Relaxed structures: Al5P3BiSb

Shear strain was applied to Al5P3BiSb between [1-100] and [0001]. The strain is the decrease of the right angle between them, in hundredths of a radian. Indices refer to the conventional cell of the ordered crystal (R3m). Only the atoms relaxed in the strained cells.

Al5P3BiSb (R3m), relaxed in LDA (CP2K):
{"group": "R3m", "cell": {"a": 4.038, "c": 49.84}, "sites": [["Al", "3a", 0, 0, 0.1974], ["Al", "3a", 0, 0, 0.4087], ["Al", "3a", 0, 0, 0.5917], ["Al", "3a", 0, 0, 0.803], ["Al", "3a", 0, 0, 0.9983], ["Bi", "3a", 0, 0, 0.3545], ["P", "3a", 0, 0, 0.1501], ["P", "3a", 0, 0, 0.5446], ["P", "3a", 0, 0, 0.7556], ["Sb", "3a", 0, 0, 0.9459]]}

Al5P3BiSb (R3m), +1.8% shear strain between [1-100] and [0001], relaxed in r2SCAN (our DFT code):
{"group": "Cm", "cell": {"a": 7.071, "b": 4.083, "c": 16.929, "beta": 96.97}, "sites": [["Al", "2a", 0.0008, 0, 0.0051], ["Al", "2a", 0.0879, 0.5, 0.7742], ["Al", "2a", 0.1958, 0, 0.5912], ["Al", "2a", 0.3034, 0.5, 0.4079], ["Al", "2a", 0.41, 0, 0.225], ["Bi", "2a", 0.1465, 0.5, 0.9362], ["P", "2a", 0.2416, 0, 0.7328], ["P", "2a", 0.3494, 0.5, 0.5493], ["P", "2a", 0.457, 0, 0.3661], ["Sb", "2a", 0.0576, 0, 0.1622]]}

Al5P3BiSb (R3m), +1.8% shear strain between [1-100] and [0001], relaxed in PBEsol (our DFT code):
{"group": "Cm", "cell": {"a": 7.039, "b": 4.064, "c": 16.911, "beta": 96.94}, "sites": [["Al", "2a", 0.0013, 0, 0.0063], ["Al", "2a", 0.0861, 0.5, 0.7718], ["Al", "2a", 0.1951, 0, 0.5902], ["Al", "2a", 0.3037, 0.5, 0.4085], ["Al", "2a", 0.4112, 0, 0.2266], ["Bi", "2a", 0.1464, 0.5, 0.9346], ["P", "2a", 0.2406, 0, 0.732], ["P", "2a", 0.3493, 0.5, 0.5497], ["P", "2a", 0.4577, 0, 0.3674], ["Sb", "2a", 0.0586, 0, 0.1628]]}

Al5P3BiSb (R3m), +1.8% shear strain between [1-100] and [0001], relaxed in HISS (our DFT code):
{"group": "Cm", "cell": {"a": 7.039, "b": 4.064, "c": 16.843, "beta": 96.98}, "sites": [["Al", "2a", 0.0004, 0, 0.0044], ["Al", "2a", 0.0886, 0.5, 0.7751], ["Al", "2a", 0.1961, 0, 0.5916], ["Al", "2a", 0.3032, 0.5, 0.4077], ["Al", "2a", 0.4096, 0, 0.2243], ["Bi", "2a", 0.1465, 0.5, 0.9367], ["P", "2a", 0.2422, 0, 0.7333], ["P", "2a", 0.3495, 0.5, 0.5493], ["P", "2a", 0.4567, 0, 0.3657], ["Sb", "2a", 0.0573, 0, 0.1618]]}

Al5P3BiSb (R3m), +1.8% shear strain between [1-100] and [0001], relaxed in HSE06 (our DFT code):
{"group": "Cm", "cell": {"a": 7.065, "b": 4.079, "c": 16.906, "beta": 96.98}, "sites": [["Al", "2a", 0.0004, 0, 0.0046], ["Al", "2a", 0.0882, 0.5, 0.7747], ["Al", "2a", 0.196, 0, 0.5914], ["Al", "2a", 0.3033, 0.5, 0.4077], ["Al", "2a", 0.4099, 0, 0.2246], ["Bi", "2a", 0.1464, 0.5, 0.9365], ["P", "2a", 0.2419, 0, 0.7331], ["P", "2a", 0.3495, 0.5, 0.5493], ["P", "2a", 0.4569, 0, 0.366], ["Sb", "2a", 0.0576, 0, 0.162]]}

Al5P3BiSb (R3m), +1.8% shear strain between [1-100] and [0001], relaxed in LDA (CP2K):
{"group": "Cm", "cell": {"a": 6.996, "b": 4.039, "c": 16.731, "beta": 96.98}, "sites": [["Al", "2a", 0.0006, 0, 0.005], ["Al", "2a", 0.0878, 0.5, 0.774], ["Al", "2a", 0.1957, 0, 0.5909], ["Al", "2a", 0.3034, 0.5, 0.4078], ["Al", "2a", 0.41, 0, 0.2248], ["Bi", "2a", 0.1464, 0.5, 0.9364], ["P", "2a", 0.2417, 0, 0.7331], ["P", "2a", 0.3495, 0.5, 0.5496], ["P", "2a", 0.4571, 0, 0.3662], ["Sb", "2a", 0.0577, 0, 0.1622]]}

Al5P3BiSb (R3m), +3.6% shear strain between [1-100] and [0001], relaxed in r2SCAN (our DFT code):
{"group": "Cm", "cell": {"a": 7.072, "b": 4.083, "c": 16.889, "beta": 95.96}, "sites": [["Al", "2a", 0.0841, 0.5, 0.7742], ["Al", "2a", 0.1944, 0, 0.5912], ["Al", "2a", 0.3042, 0.5, 0.4079], ["Al", "2a", 0.412, 0, 0.225], ["Al", "2a", 0.4999, 0.5, 0.0051], ["Bi", "2a", 0.1477, 0.5, 0.9362], ["P", "2a", 0.2386, 0, 0.7329], ["P", "2a", 0.3489, 0.5, 0.5493], ["P", "2a", 0.4586, 0, 0.3661], ["Sb", "2a", 0.0615, 0, 0.1621]]}

Al5P3BiSb (R3m), +3.6% shear strain between [1-100] and [0001], relaxed in PBEsol (our DFT code):
{"group": "Cm", "cell": {"a": 7.04, "b": 4.064, "c": 16.872, "beta": 95.93}, "sites": [["Al", "2a", 0.0005, 0, 0.0064], ["Al", "2a", 0.0813, 0.5, 0.7719], ["Al", "2a", 0.1933, 0, 0.5902], ["Al", "2a", 0.3047, 0.5, 0.4085], ["Al", "2a", 0.4141, 0, 0.2266], ["Bi", "2a", 0.1477, 0.5, 0.9346], ["P", "2a", 0.2367, 0, 0.7321], ["P", "2a", 0.3486, 0.5, 0.5497], ["P", "2a", 0.4597, 0, 0.3674], ["Sb", "2a", 0.0635, 0, 0.1627]]}

Al5P3BiSb (R3m), +3.6% shear strain between [1-100] and [0001], relaxed in HISS (our DFT code):
{"group": "Cm", "cell": {"a": 7.04, "b": 4.064, "c": 16.804, "beta": 95.96}, "sites": [["Al", "2a", 0.0854, 0.5, 0.7751], ["Al", "2a", 0.195, 0, 0.5916], ["Al", "2a", 0.3039, 0.5, 0.4077], ["Al", "2a", 0.411, 0, 0.2243], ["Al", "2a", 0.4994, 0.5, 0.0045], ["Bi", "2a", 0.1475, 0.5, 0.9366], ["P", "2a", 0.2398, 0, 0.7333], ["P", "2a", 0.3493, 0.5, 0.5493], ["P", "2a", 0.4582, 0, 0.3657], ["Sb", "2a", 0.0605, 0, 0.1618]]}

Al5P3BiSb (R3m), +3.6% shear strain between [1-100] and [0001], relaxed in HSE06 (our DFT code):
{"group": "Cm", "cell": {"a": 7.066, "b": 4.079, "c": 16.866, "beta": 95.96}, "sites": [["Al", "2a", 0.0847, 0.5, 0.7748], ["Al", "2a", 0.1948, 0, 0.5914], ["Al", "2a", 0.3041, 0.5, 0.4077], ["Al", "2a", 0.4117, 0, 0.2246], ["Al", "2a", 0.4994, 0.5, 0.0047], ["Bi", "2a", 0.1473, 0.5, 0.9364], ["P", "2a", 0.2393, 0, 0.7331], ["P", "2a", 0.3492, 0.5, 0.5493], ["P", "2a", 0.4585, 0, 0.3659], ["Sb", "2a", 0.0611, 0, 0.1619]]}

Al5P3BiSb (R3m), +3.6% shear strain between [1-100] and [0001], relaxed in LDA (CP2K):
{"group": "Cm", "cell": {"a": 6.997, "b": 4.039, "c": 16.691, "beta": 95.96}, "sites": [["Al", "2a", 0.0839, 0.5, 0.7741], ["Al", "2a", 0.1943, 0, 0.591], ["Al", "2a", 0.3042, 0.5, 0.4078], ["Al", "2a", 0.4121, 0, 0.2248], ["Al", "2a", 0.4997, 0.5, 0.0051], ["Bi", "2a", 0.1475, 0.5, 0.9363], ["P", "2a", 0.2388, 0, 0.7331], ["P", "2a", 0.3491, 0.5, 0.5496], ["P", "2a", 0.4588, 0, 0.3662], ["Sb", "2a", 0.0616, 0, 0.1621]]}

Al5P3BiSb (R3m), +5.4% shear strain between [1-100] and [0001], relaxed in r2SCAN (our DFT code):
{"group": "Cm", "cell": {"a": 7.074, "b": 4.083, "c": 16.85, "beta": 94.94}, "sites": [["Al", "2a", 0.0801, 0.5, 0.7743], ["Al", "2a", 0.1929, 0, 0.5912], ["Al", "2a", 0.305, 0.5, 0.4079], ["Al", "2a", 0.4143, 0, 0.225], ["Al", "2a", 0.4992, 0.5, 0.0053], ["Bi", "2a", 0.1489, 0.5, 0.9361], ["P", "2a", 0.2355, 0, 0.7329], ["P", "2a", 0.3482, 0.5, 0.5493], ["P", "2a", 0.4603, 0, 0.3661], ["Sb", "2a", 0.0656, 0, 0.162]]}

Al5P3BiSb (R3m), +5.4% shear strain between [1-100] and [0001], relaxed in PBEsol (our DFT code):
{"group": "Cm", "cell": {"a": 7.041, "b": 4.064, "c": 16.833, "beta": 94.91}, "sites": [["Al", "2a", 0.0757, 0.5, 0.772], ["Al", "2a", 0.1912, 0, 0.5903], ["Al", "2a", 0.3058, 0.5, 0.4084], ["Al", "2a", 0.4175, 0, 0.2266], ["Al", "2a", 0.4999, 0.5, 0.0066], ["Bi", "2a", 0.1492, 0.5, 0.9344], ["P", "2a", 0.2321, 0, 0.7321], ["P", "2a", 0.3475, 0.5, 0.5497], ["P", "2a", 0.462, 0, 0.3673], ["Sb", "2a", 0.0691, 0, 0.1626]]}

Al5P3BiSb (R3m), +5.4% shear strain between [1-100] and [0001], relaxed in HISS (our DFT code):
{"group": "Cm", "cell": {"a": 7.042, "b": 4.064, "c": 16.765, "beta": 94.94}, "sites": [["Al", "2a", 0.0821, 0.5, 0.7752], ["Al", "2a", 0.1937, 0, 0.5916], ["Al", "2a", 0.3045, 0.5, 0.4077], ["Al", "2a", 0.4129, 0, 0.2243], ["Al", "2a", 0.4984, 0.5, 0.0045], ["Bi", "2a", 0.1484, 0.5, 0.9366], ["P", "2a", 0.2373, 0, 0.7333], ["P", "2a", 0.3489, 0.5, 0.5493], ["P", "2a", 0.4596, 0, 0.3657], ["Sb", "2a", 0.0642, 0, 0.1617]]}

Al5P3BiSb (R3m), +5.4% shear strain between [1-100] and [0001], relaxed in HSE06 (our DFT code):
{"group": "Cm", "cell": {"a": 7.068, "b": 4.079, "c": 16.827, "beta": 94.94}, "sites": [["Al", "2a", 0.0811, 0.5, 0.7748], ["Al", "2a", 0.1934, 0, 0.5914], ["Al", "2a", 0.3048, 0.5, 0.4077], ["Al", "2a", 0.4137, 0, 0.2246], ["Al", "2a", 0.4984, 0.5, 0.0048], ["Bi", "2a", 0.1482, 0.5, 0.9364], ["P", "2a", 0.2365, 0, 0.7331], ["P", "2a", 0.3487, 0.5, 0.5493], ["P", "2a", 0.4601, 0, 0.3659], ["Sb", "2a", 0.065, 0, 0.1618]]}

Al5P3BiSb (R3m), +5.4% shear strain between [1-100] and [0001], relaxed in LDA (CP2K):
{"group": "Cm", "cell": {"a": 6.998, "b": 4.039, "c": 16.653, "beta": 94.95}, "sites": [["Al", "2a", 0.0797, 0.5, 0.7741], ["Al", "2a", 0.1928, 0, 0.591], ["Al", "2a", 0.3051, 0.5, 0.4078], ["Al", "2a", 0.4145, 0, 0.2247], ["Al", "2a", 0.4989, 0.5, 0.0052], ["Bi", "2a", 0.1485, 0.5, 0.9362], ["P", "2a", 0.2354, 0, 0.7332], ["P", "2a", 0.3485, 0.5, 0.5496], ["P", "2a", 0.4607, 0, 0.3661], ["Sb", "2a", 0.0659, 0, 0.162]]}
